La3W2N6 (I4/mmm)

The starting structure is a calculated one from the Open Quantum Materials Database.

Method
The geometry is from r2SCAN (our DFT code, 500 eV cutoff) under symmetry constraints. Single-point runs followed with the hybrid HSE06 (our DFT code). Values from PBEsol (our DFT code) and the machine-learned potential PET-OMAD-S follow a separate relaxation.

Computing times, on virtual CPUs of a shared AMD EPYC server
Method | k-points | One run
r2SCAN (our DFT code) | 8×8×8 | 64 s on 1 CPU
r2SCAN (VASP) | 8×8×8 | not given
PBEsol (our DFT code) | 8×8×8 | 54 s on 1 CPU
r2SCAN+SOC (our DFT code) | 8×8×8 | 83 s on 2 CPUs
HSE06 (our DFT code) | 8×8×8 | 66 s on 12 CPUs
PET-OMAD-S | n/a | under 1 s on 1 CPU
One run is the wall time to compute the 11-atom cell from scratch, at fixed geometry with those k-points, plus any analysis of its bands, orbitals and charges, which differs between methods.

HSE06 tends to make a metal's bands too wide and its moments too large, so a GGA is often nearer to measurement. The density of states is a broadened average over interpolated bands, and can be 20% or more from the value at the Fermi level itself.

Structure
data_La3W2N6
_symmetry_space_group_name_H-M 'I4/mmm'
_symmetry_Int_Tables_number 139
_cell_length_a 3.998
_cell_length_b 3.998
_cell_length_c 20.057
_cell_angle_alpha 90
_cell_angle_beta 90
_cell_angle_gamma 90
loop_
_atom_site_label
_atom_site_fract_x
_atom_site_fract_y
_atom_site_fract_z
N1 0 0 0.3047
N2 0 0.5 0.0882
La1 0 0 0
La2 0 0 0.1822
W1 0 0 0.4018

Properties
Method | Formation energy (eV/atom) | Volume per atom (Å³) | Density of states within 0.4 eV of E_F (states/eV per atom) | Highest phonon at Γ (cm⁻¹)
r2SCAN | −1.310 | 14.57 | 0.34 | n/a
HSE06 | n/a | n/a | 0.26 | n/a
PBEsol | −1.257 | 14.24 | 0.35 | 651
PET-OMAD-S | −1.019 | 14.67 | n/a | 684

It has no band gap in r2SCAN, and the states at the Fermi level are mainly W d and N p. It has none in HSE06 either.

Stability
At 0 K, PBEsol finds it unstable against strain.